Relaxed structures: SrYCuSeTe2

In SrYCuSeTe2, one Te atom in 12 was replaced by Br, I or Bi. All runs used one cell of 36 atoms, in which the atoms and the lattice relaxed.

SrYCuSeTe2 (Cmcm), relaxed in r2SCAN+D3(BJ):
{"group": "Cmcm", "cell": {"a": 4.252, "b": 14.263, "c": 10.728}, "sites": [["Cu", "4c", 0, 0.4746, 0.75], ["Se", "4c", 0, 0.0702, 0.75], ["Sr", "4c", 0, 0.268, 0.25], ["Te", "8f", 0, 0.3551, 0.5648], ["Y", "4a", 0, 0, 0]]}

SrYCuSeTe2 (Cmcm), relaxed in HSE06:
{"group": "Cmcm", "cell": {"a": 4.291, "b": 14.361, "c": 10.776}, "sites": [["Cu", "4c", 0, 0.4752, 0.75], ["Se", "4c", 0, 0.0708, 0.75], ["Sr", "4c", 0, 0.2675, 0.25], ["Te", "8f", 0, 0.356, 0.5633], ["Y", "4a", 0, 0, 0]]}

Br substituting for Te in SrYCuSeTe2 (Cmcm), 1 in 12, relaxed in r2SCAN:
36
Lattice="6.3947 -7.1945 0.0125 -6.3947 -7.1945 0.0125 0 0.0188 -10.7929" pbc="T T T"
Y -2.111 -7.207 -10.765
Y -0.021 -0.012 -10.778
Te -4.263 -5.132 -10.086
Te -0.009 -5.118 -10.081
Te 4.272 -5.118 -10.081
Sr 2.132 -3.379 -8.164
Sr 0.011 -10.541 -8.091
Se -2.14 -8.201 -8.073
Se 2.132 -8.18 -8.077
Cu -4.263 -6.831 -8.094
Cu 0.002 -6.817 -8.076
Cu 4.261 -6.817 -8.076
Sr -2.143 -3.346 -8.104
Se 0.008 -1.006 -8.086
Te -4.263 -5.123 -6.095
Te 0.023 -5.084 -6.087
Te 4.24 -5.084 -6.087
Y 2.132 -7.211 -5.376
Y -2.086 -7.144 -5.429
Y 6.349 -7.144 -5.429
Br -4.263 -9.11 -4.779
Te -0.041 -9.274 -4.683
Te 4.304 -9.274 -4.683
Se -0.006 -13.403 -2.698
Sr -2.099 -11.088 -2.663
Sr 2.132 -11.007 -2.709
Cu 0.018 -7.578 -2.683
Cu 4.245 -7.578 -2.683
Se -2.126 -6.208 -2.71
Se 2.132 -6.198 -2.688
Sr -0.033 -3.893 -2.675
Cu -4.263 -7.236 -2.275
Te -4.263 -9.31 -0.783
Te 0.007 -9.296 -0.7
Te 4.256 -9.296 -0.7
Y 2.132 -7.217 0.013

Br substituting for Te in SrYCuSeTe2 (Cmcm), 1 in 12, relaxed in PBEsol:
36
Lattice="6.2842 -7.0776 0.0069 -6.2842 -7.0776 0.0069 0 0.0103 -10.6288" pbc="T T T"
Y -2.073 -7.096 -10.607
Y -0.022 -0.018 -10.614
Te -4.189 -5.022 -9.943
Te -0.009 -5.009 -9.938
Te 4.198 -5.009 -9.938
Sr 0.012 -10.374 -7.981
Se -2.102 -8.082 -7.953
Se 2.095 -8.058 -7.96
Cu -4.189 -6.732 -7.974
Cu -0.004 -6.718 -7.959
Cu 4.194 -6.718 -7.959
Sr -2.107 -3.296 -7.987
Sr 2.095 -3.329 -8.038
Se 0.008 -1.005 -7.96
Te -4.189 -5.009 -6.005
Te 0.018 -4.973 -5.999
Te 4.172 -4.973 -5.999
Y 2.095 -7.094 -5.3
Y -2.05 -7.033 -5.347
Y 6.24 -7.033 -5.347
Br -4.189 -8.985 -4.674
Te -0.034 -9.159 -4.624
Te 4.223 -9.159 -4.624
Se -0.012 -13.178 -2.664
Sr 2.095 -10.841 -2.67
Cu 0.016 -7.448 -2.651
Cu 4.174 -7.448 -2.651
Se -2.083 -6.101 -2.671
Se 2.095 -6.089 -2.652
Sr -0.021 -3.82 -2.651
Sr -2.074 -10.897 -2.644
Cu -4.189 -7.164 -2.277
Te -4.189 -9.194 -0.744
Te 0.006 -9.179 -0.695
Te 4.183 -9.179 -0.695
Y 2.095 -7.1 0.006

Br substituting for Te in SrYCuSeTe2 (Cmcm), 1 in 12, relaxed in r2SCAN+D3(BJ):
36
Lattice="6.348 -7.1299 0.0091 -6.348 -7.1299 0.0091 0 0.0137 -10.7158" pbc="T T T"
Y -2.096 -7.146 -10.692
Y -0.02 -0.016 -10.701
Te -4.232 -5.074 -10.021
Te -0.009 -5.06 -10.018
Te 4.241 -5.06 -10.018
Sr 2.116 -3.355 -8.106
Sr 0.011 -10.454 -8.039
Se -2.125 -8.139 -8.016
Se 2.116 -8.117 -8.022
Cu -4.232 -6.771 -8.036
Cu 0 -6.757 -8.023
Cu 4.232 -6.757 -8.023
Sr -2.127 -3.324 -8.048
Se 0.009 -1.009 -8.025
Te -4.232 -5.063 -6.048
Te 0.023 -5.023 -6.043
Te 4.209 -5.023 -6.043
Y -2.071 -7.083 -5.389
Y 6.303 -7.083 -5.389
Y 2.116 -7.146 -5.341
Te -0.037 -9.207 -4.658
Te 4.269 -9.207 -4.658
Br -4.232 -9.048 -4.724
Se -0.007 -13.277 -2.683
Sr -2.091 -10.975 -2.661
Sr 2.116 -10.912 -2.688
Cu 0.017 -7.511 -2.667
Cu 4.215 -7.511 -2.667
Se -2.109 -6.147 -2.692
Se 2.116 -6.133 -2.672
Sr -0.025 -3.846 -2.67
Cu -4.232 -7.206 -2.298
Te -4.232 -9.243 -0.766
Te 0.006 -9.229 -0.694
Te 4.226 -9.229 -0.694
Y 2.116 -7.152 0.009

Br substituting for Te in SrYCuSeTe2 (Cmcm), 1 in 12, relaxed in HSE06:
36
Lattice="6.4128 -7.1785 0.015 -6.4128 -7.1785 0.015 0 0.0226 -10.7617" pbc="T T T"
Y -2.12 -7.188 -10.732
Y -0.017 -0.009 -10.747
Te -4.275 -5.113 -10.078
Te -0.011 -5.101 -10.07
Te 4.286 -5.101 -10.07
Sr 2.138 -3.386 -8.152
Sr 0.011 -10.526 -8.063
Se 2.138 -8.176 -8.052
Cu -4.275 -6.815 -8.07
Cu 0.004 -6.807 -8.05
Cu 4.271 -6.807 -8.05
Sr -2.149 -3.348 -8.078
Se 0.009 -1.015 -8.06
Se -2.147 -8.193 -8.045
Te -4.275 -5.1 -6.056
Te 0.03 -5.062 -6.05
Te 4.246 -5.062 -6.05
Y 2.138 -7.193 -5.359
Y -2.087 -7.116 -5.409
Y 6.362 -7.116 -5.409
Br -4.275 -9.05 -4.755
Te -0.042 -9.254 -4.684
Te 4.318 -9.254 -4.684
Se -0.005 -13.359 -2.682
Sr 2.138 -10.972 -2.695
Cu 0.017 -7.553 -2.67
Cu 4.258 -7.553 -2.67
Se -2.133 -6.181 -2.697
Se 2.138 -6.165 -2.677
Sr -2.096 -11.057 -2.634
Sr -0.042 -3.878 -2.649
Cu -4.275 -7.267 -2.335
Te -4.275 -9.295 -0.752
Te 0.007 -9.279 -0.673
Te 4.268 -9.279 -0.673
Y 2.138 -7.201 0.015

I substituting for Te in SrYCuSeTe2 (Cmcm), 1 in 12, relaxed in r2SCAN:
36
Lattice="6.4117 -7.2165 0.0058 -6.4117 -7.2165 0.0058 0 0.0087 -10.8035" pbc="T T T"
Y -2.127 -7.231 -10.783
Y -0.011 -0.015 -10.789
Te -4.274 -5.152 -10.098
Te -0.014 -5.147 -10.101
Te 4.288 -5.147 -10.101
Sr 2.137 -3.379 -8.23
Sr 0.013 -10.57 -8.108
Se -2.141 -8.22 -8.086
Se 2.137 -8.207 -8.097
Cu -4.274 -6.853 -8.101
Cu 0.001 -6.849 -8.095
Cu 4.273 -6.849 -8.095
Sr -2.151 -3.354 -8.113
Se 0.004 -1.004 -8.091
Te -4.274 -5.143 -6.102
Te 0.045 -5.096 -6.126
Te 4.229 -5.096 -6.126
Y -2.039 -7.125 -5.452
Y 6.314 -7.125 -5.452
Y 2.137 -7.244 -5.39
I -4.274 -9.265 -4.743
Te -0.035 -9.3 -4.691
Te 4.31 -9.3 -4.691
Se 0.001 -13.452 -2.71
Sr 2.137 -11.048 -2.714
Cu 0.017 -7.599 -2.696
Cu 4.258 -7.599 -2.696
Se -2.138 -6.236 -2.716
Se 2.137 -6.221 -2.701
Sr -2.089 -11.143 -2.622
Sr -0.048 -3.927 -2.628
Cu -4.274 -7.333 -2.364
Te -4.274 -9.332 -0.751
Te 0.007 -9.311 -0.703
Te 4.267 -9.311 -0.703
Y 2.137 -7.234 0.001

I substituting for Te in SrYCuSeTe2 (Cmcm), 1 in 12, relaxed in PBEsol:
36
Lattice="6.2997 -7.0979 0.0068 -6.2997 -7.0979 0.0068 0 0.0102 -10.6363" pbc="T T T"
Y -2.095 -7.111 -10.617
Y -0.005 -0.013 -10.624
Te -4.2 -5.03 -9.944
Te -0.018 -5.029 -9.946
Te 4.218 -5.029 -9.946
Sr 2.1 -3.318 -8.098
Sr 0.013 -10.39 -7.98
Se -2.105 -8.091 -7.954
Se 2.1 -8.075 -7.97
Cu -4.2 -6.741 -7.971
Cu -0.003 -6.738 -7.967
Cu 4.203 -6.738 -7.967
Sr -2.113 -3.292 -7.986
Se 0.006 -0.993 -7.961
Te -4.2 -5.018 -6.002
Te 0.047 -4.973 -6.025
Te 4.153 -4.973 -6.025
Y -2.003 -7.001 -5.361
Y 6.203 -7.001 -5.361
Y 2.1 -7.123 -5.303
Te -0.033 -9.178 -4.62
Te 4.233 -9.178 -4.62
I -4.2 -9.122 -4.648
Se 0.002 -13.226 -2.66
Sr 2.1 -10.877 -2.664
Cu 0.011 -7.464 -2.652
Cu 4.189 -7.464 -2.652
Se -2.102 -6.128 -2.667
Se 2.1 -6.107 -2.656
Sr -2.058 -10.958 -2.591
Sr -0.042 -3.86 -2.598
Cu -4.2 -7.29 -2.408
Te -4.2 -9.218 -0.721
Te 0.007 -9.189 -0.688
Te 4.193 -9.189 -0.688
Y 2.1 -7.112 0.003

I substituting for Te in SrYCuSeTe2 (Cmcm), 1 in 12, relaxed in r2SCAN+D3(BJ):
36
Lattice="6.3646 -7.1529 0.0058 -6.3646 -7.1529 0.0058 0 0.0087 -10.7258" pbc="T T T"
Y -2.115 -7.168 -10.707
Y -0.007 -0.015 -10.712
Te -4.243 -5.089 -10.028
Te -0.016 -5.087 -10.032
Te 4.259 -5.087 -10.032
Sr 2.122 -3.351 -8.169
Sr -2.134 -3.326 -8.054
Sr 0.013 -10.479 -8.048
Se -2.127 -8.155 -8.024
Se 2.122 -8.141 -8.038
Cu -4.243 -6.79 -8.039
Cu 0.001 -6.785 -8.036
Cu 4.242 -6.785 -8.036
Se 0.006 -1.002 -8.03
Te -4.243 -5.079 -6.052
Te 0.046 -5.031 -6.076
Te 4.197 -5.031 -6.076
Y 2.122 -7.178 -5.35
Y -2.025 -7.06 -5.408
Y 6.268 -7.06 -5.408
I -4.243 -9.19 -4.696
Te -0.034 -9.233 -4.66
Te 4.277 -9.233 -4.66
Se 0.002 -13.328 -2.687
Sr 2.122 -10.954 -2.689
Cu 0.015 -7.532 -2.675
Cu 4.228 -7.532 -2.675
Se -2.123 -6.175 -2.693
Se 2.122 -6.156 -2.681
Sr -2.076 -11.037 -2.612
Sr -0.045 -3.884 -2.618
Cu -4.243 -7.315 -2.403
Te -4.243 -9.267 -0.738
Te 0.006 -9.244 -0.693
Te 4.237 -9.244 -0.693
Y 2.122 -7.169 0.002

I substituting for Te in SrYCuSeTe2 (Cmcm), 1 in 12, relaxed in HSE06:
36
Lattice="6.4285 -7.198 0.0095 -6.4285 -7.198 0.0095 0 0.0143 -10.7698" pbc="T T T"
Y -0.008 -0.01 -10.754
Y -2.135 -7.208 -10.744
Te -4.286 -5.131 -10.086
Te -0.015 -5.126 -10.085
Te 4.301 -5.126 -10.085
Sr 2.143 -3.382 -8.207
Sr 0.013 -10.551 -8.071
Se -2.147 -8.208 -8.053
Se 2.143 -8.199 -8.068
Cu -4.286 -6.835 -8.071
Cu 0.005 -6.834 -8.067
Cu 4.281 -6.834 -8.067
Sr -2.156 -3.353 -8.081
Se 0.004 -1.01 -8.062
Te -4.286 -5.119 -6.059
Te 0.05 -5.069 -6.084
Te 4.235 -5.069 -6.084
Y 2.143 -7.22 -5.37
Y -2.041 -7.096 -5.425
Y 6.327 -7.096 -5.425
Te -0.036 -9.276 -4.689
Te 4.322 -9.276 -4.689
I -4.286 -9.226 -4.729
Se 0.002 -13.402 -2.69
Sr 2.143 -11.006 -2.702
Cu 0.016 -7.571 -2.679
Cu 4.27 -7.571 -2.679
Se -2.145 -6.204 -2.699
Se 2.143 -6.184 -2.687
Sr -2.09 -11.103 -2.605
Sr -0.053 -3.905 -2.615
Cu -4.286 -7.356 -2.426
Te -4.286 -9.31 -0.726
Te 0.007 -9.291 -0.674
Te 4.279 -9.291 -0.674
Y 2.143 -7.215 0.006

Bi substituting for Te in SrYCuSeTe2 (Cmcm), 1 in 12, relaxed in r2SCAN:
36
Lattice="6.3971 -7.2049 0.0217 -6.3971 -7.2049 0.0217 0 0.0326 -10.8316" pbc="T T T"
Y 2.132 -7.172 -10.805
Te -4.265 -5.091 -10.102
Te 0.004 -5.093 -10.094
Te 4.26 -5.093 -10.094
Sr 0 -10.508 -8.088
Se -2.119 -8.159 -8.115
Se 2.132 -8.17 -8.096
Cu -4.265 -6.8 -8.098
Cu 0 -6.803 -8.092
Cu 4.265 -6.803 -8.092
Sr -2.132 -3.303 -8.11
Sr 2.132 -3.262 -8.134
Se -0.013 -0.954 -8.137
Te -4.265 -5.091 -6.108
Te 0 -5.105 -6.092
Te 4.265 -5.105 -6.092
Y -6.367 -7.201 -5.39
Y -2.163 -7.201 -5.39
Y 2.132 -7.188 -5.387
Bi -4.265 -9.403 -4.727
Te -0.009 -9.271 -4.684
Te 4.274 -9.271 -4.684
Cu -4.265 -7.577 -2.76
Se 0.001 -13.406 -2.66
Sr 2.132 -11.065 -2.679
Cu -0.003 -7.57 -2.69
Cu 4.267 -7.57 -2.69
Se -2.133 -6.201 -2.681
Se 2.132 -6.221 -2.676
Sr 0 -3.88 -2.664
Sr -2.133 -11.085 -2.642
Te 0.002 -9.272 -0.68
Te 4.263 -9.272 -0.68
Te -4.265 -9.25 -0.697
Y -0.002 -14.399 0.042
Y -2.131 -7.194 0.02

Bi substituting for Te in SrYCuSeTe2 (Cmcm), 1 in 12, relaxed in PBEsol:
36
Lattice="6.2835 -7.0826 0.0177 -6.2835 -7.0826 0.0177 0 0.0265 -10.6676" pbc="T T T"
Y 2.094 -7.052 -10.645
Te -4.189 -4.974 -9.954
Te 0.002 -4.977 -9.949
Te 4.187 -4.977 -9.949
Sr -0.002 -10.334 -7.971
Se -2.08 -8.03 -7.992
Se 2.094 -8.044 -7.978
Cu -4.189 -6.698 -7.979
Cu 0.007 -6.696 -7.973
Cu 4.182 -6.696 -7.973
Sr -2.092 -3.251 -7.988
Sr 2.094 -3.213 -8.02
Se -0.014 -0.947 -8.009
Te -4.189 -4.974 -6.015
Te 0.005 -4.985 -5.996
Te 4.184 -4.985 -5.996
Y -6.259 -7.079 -5.311
Y -2.119 -7.079 -5.311
Y 2.094 -7.074 -5.309
Bi -4.189 -9.272 -4.683
Te -0.009 -9.155 -4.618
Te 4.198 -9.155 -4.618
Cu -4.189 -7.446 -2.716
Cu -0.003 -7.436 -2.653
Cu 4.192 -7.436 -2.653
Se 0.001 -13.173 -2.627
Sr -2.092 -10.899 -2.608
Sr 2.094 -10.882 -2.641
Se -2.096 -6.09 -2.644
Se 2.094 -6.105 -2.643
Sr -0.003 -3.816 -2.626
Te -4.189 -9.133 -0.689
Te 0.003 -9.149 -0.67
Te 4.186 -9.149 -0.67
Y 0.002 -14.157 0.034
Y -2.097 -7.074 0.016

Bi substituting for Te in SrYCuSeTe2 (Cmcm), 1 in 12, relaxed in r2SCAN+D3(BJ):
36
Lattice="6.3494 -7.1451 0.0202 -6.3494 -7.1451 0.0202 0 0.0303 -10.7537" pbc="T T T"
Y 2.116 -7.115 -10.729
Te -4.233 -5.035 -10.037
Te 0.004 -5.037 -10.027
Te 4.229 -5.037 -10.027
Se -2.105 -8.101 -8.058
Sr -2.116 -3.282 -8.053
Sr 2.116 -3.244 -8.079
Se -0.011 -0.956 -8.078
Sr 0 -10.427 -8.033
Se 2.116 -8.112 -8.04
Cu -4.233 -6.743 -8.042
Cu -0.001 -6.746 -8.034
Cu 4.233 -6.746 -8.034
Te -4.233 -5.033 -6.062
Te 0 -5.047 -6.046
Te 4.233 -5.047 -6.046
Y -6.32 -7.141 -5.353
Y -2.146 -7.141 -5.353
Y 2.116 -7.131 -5.35
Bi -4.233 -9.341 -4.696
Te -0.011 -9.211 -4.656
Te 4.244 -9.211 -4.656
Sr 2.116 -10.968 -2.661
Cu -4.233 -7.513 -2.738
Cu -0.002 -7.511 -2.672
Cu 4.235 -7.511 -2.672
Se 2.116 -6.161 -2.658
Se -2.117 -6.142 -2.663
Se 0.001 -13.287 -2.643
Sr -2.115 -10.99 -2.624
Sr -0.002 -3.845 -2.644
Te -4.233 -9.19 -0.693
Te 0.002 -9.212 -0.671
Te 4.231 -9.212 -0.671
Y -0.001 -14.279 0.038
Y -2.115 -7.134 0.018

Bi substituting for Te in SrYCuSeTe2 (Cmcm), 1 in 12, relaxed in HSE06:
36
Lattice="6.4005 -7.2007 0.025 -6.4005 -7.2007 0.025 0 0.0377 -10.8065" pbc="T T T"
Y 2.133 -7.165 -10.773
Te -4.267 -5.075 -10.097
Te 0.004 -5.083 -10.089
Te 4.263 -5.083 -10.089
Sr -0.005 -10.503 -8.067
Se -2.119 -8.155 -8.091
Se 2.133 -8.18 -8.069
Cu -4.267 -6.792 -8.076
Cu 0.011 -6.792 -8.067
Cu 4.256 -6.792 -8.067
Sr -2.129 -3.303 -8.092
Sr 2.134 -3.261 -8.142
Se -0.015 -0.954 -8.116
Te -4.267 -5.066 -6.072
Te 0.009 -5.093 -6.043
Te 4.258 -5.093 -6.043
Y -6.371 -7.17 -5.381
Y -2.163 -7.17 -5.381
Y 2.134 -7.19 -5.368
Bi -4.267 -9.432 -4.766
Te -0.036 -9.267 -4.69
Te 4.303 -9.267 -4.69
Cu -4.267 -7.604 -2.784
Sr 2.133 -11.047 -2.664
Cu -0.007 -7.564 -2.677
Cu 4.274 -7.564 -2.677
Se -2.141 -6.183 -2.673
Se 2.133 -6.21 -2.664
Se 0.007 -13.384 -2.648
Sr -2.136 -11.08 -2.607
Sr 0.003 -3.879 -2.632
Te -4.267 -9.248 -0.665
Te 0.001 -9.27 -0.65
Te 4.266 -9.27 -0.65
Y 0.004 -14.39 0.046
Y -2.137 -7.189 0.021
